W2Ag (Fmmm)

The starting structure is that of W (Im-3m), with 1/3 of the W replaced by Ag in one ordered arrangement.

PBE: plane-wave DFT (Quantum ESPRESSO), gave the structure
MACE-MPA-0: machine-learned potential, relaxed for itself

Computing times, on virtual CPUs of a shared server
Method | k-points | One run
PBE (Quantum ESPRESSO) | 14×14×14 | 87 s on 8 CPUs
MACE-MPA-0 | n/a | under 1 s on 1 CPU
One run is the wall time to compute the 3-atom cell from scratch, at fixed geometry with those k-points, plus any analysis of its bands, orbitals and charges, which differs between methods.

The density of states is a broadened average over interpolated bands, and can be 20% or more from the value at the Fermi level itself. The Fermi velocity is from interpolated bands, which at times puts it 10 to 20% too low.

The crystal is orthorhombic, Fmmm (No. 69), with a = 3.198 Å, b = 4.426 Å, c = 14.094 Å. Its sites are Ag 4a (0, 0, 0); W 8i (0, 0, 0.3282).

At 0 K, MACE-MPA-0 finds no imaginary vibration in a supercell of 48 atoms. In PBE it is unstable against its elements.

Property | Method and value
Formation energy (eV/atom) | PBE gives 0.429, MACE-MPA-0 gives 0.430
Volume per atom (Å³) | PBE gives 16.62, MACE-MPA-0 gives 16.43
Bulk modulus (GPa) | MACE-MPA-0 gives 155
Density of states at E_F (states/eV per atom) | PBE gives 0.73
Mean Fermi velocity (10⁵ m/s) | PBE gives 5.0

It has no band gap in PBE, and the states at the Fermi level are mainly W d. The force field EAM disagrees on the bulk modulus, giving 203 GPa.